Tetragonal NbIrCoAl from first principles

NbIrCoAl was modelled from TiIrCoAl (P4mm; itself made from TiCo2Al by substitution) by replacing Ti by Nb.

Method
PBEsol: plane-wave DFT (VASP), gave the structure
SevenNet-0: machine-learned potential, relaxed for itself

Computing times, on virtual CPUs of a shared server
Method | k-points | One run
PBEsol (VASP) | 13×13×7 | 49 s on 1 CPU
SevenNet-0 | n/a | under 1 s on 1 CPU
One run is the wall time to compute the 4-atom cell from scratch, at fixed geometry with those k-points, plus any analysis of its bands, orbitals and charges, which differs between methods.

The cell's proportions changed by 23% as it relaxed. The properties listed below are for a state with no moment on Co. The plasma energy is the unscreened one, from the bands' slopes on the Fermi surface, which was sampled on a fine grid of its own, and not on the k-mesh. It is not the plasmon's energy, which is shifted by transitions between bands. Among metals that have been measured, Drude fits to optical data mostly come within 10% of such values for simple and noble metals. They are up to about 40% lower for transition metals and their compounds, and lower still for strongly correlated ones. The mean over directions is a root mean square. Spin-orbit coupling can matter with Ir: in tests on metals with 5d elements, it lowered the plasma energy by 5% typically and 17% at most. The product ρλ of resistivity and mean free path follows from the Fermi surface alone, which was sampled on a fine grid of its own, and not on the k-mesh. It assumes one mean free path λ for all electrons, and gives neither ρ nor λ by itself. The smaller it is, the less resistivity a thin film's or wire's surfaces add. As a guide to real films it is rough: among metals that have been measured, fits to resistivity against thickness match it for some, and are larger for most, at times tenfold. The mean over directions is a harmonic one. Spin-orbit coupling can matter with Ir: in tests on W and Pt, it raised ρλ by 10 to 25%.

Structure
The crystal is tetragonal (P4mm). Its primitive cell in fractional coordinates:
a, b, c = 2.838, 2.838, 6.705 Å; α, β, γ = 90°, 90°, 90°
Al 0 0 0.0141
Nb 0 0 0.4869
Co 0.5 0.5 0.2265
Ir 0.5 0.5 0.7724

Properties
Formation energy (eV/atom): PBEsol gives −0.577, SevenNet-0 gives −0.599
Volume per atom (Å³): PBEsol gives 13.51, SevenNet-0 gives 13.89
Drude plasma energy (mean over directions), in eV: PBEsol gives 5.56
Resistivity times mean free path, ρλ (mean over directions), in 10⁻¹⁶ Ω m²: PBEsol gives 8.59

It has no band gap in PBEsol, and the states at the Fermi level are mainly Co d and Nb d.

Stability
At 0 K, PBEsol finds no imaginary vibration at the zone centre.